Relaxed structures: SrPbRu2O6

In SrPbRu2O6, every Sr atom was replaced by Ca or Ba. Each began in the structure of SrPbRu2O6, and the atoms and the lattice relaxed within its symmetry.

CaPbRu2O6 (Imm2), held on the lattice of SrPbRu2O6, spin-polarized, relaxed in PBE (VASP):
{"group": "Imm2", "cell": {"a": 5.594, "b": 7.897, "c": 5.685}, "sites": [["Ca", "2b", 0, 0.5, 0.9826], ["O", "2a", 0, 0, 0.5739], ["O", "2b", 0, 0.5, 0.4034], ["O", "8e", 0.2434, 0.2998, 0.7572], ["Pb", "2a", 0, 0, 0.0123], ["Ru", "4d", 0, 0.2501, 0.4996]]}
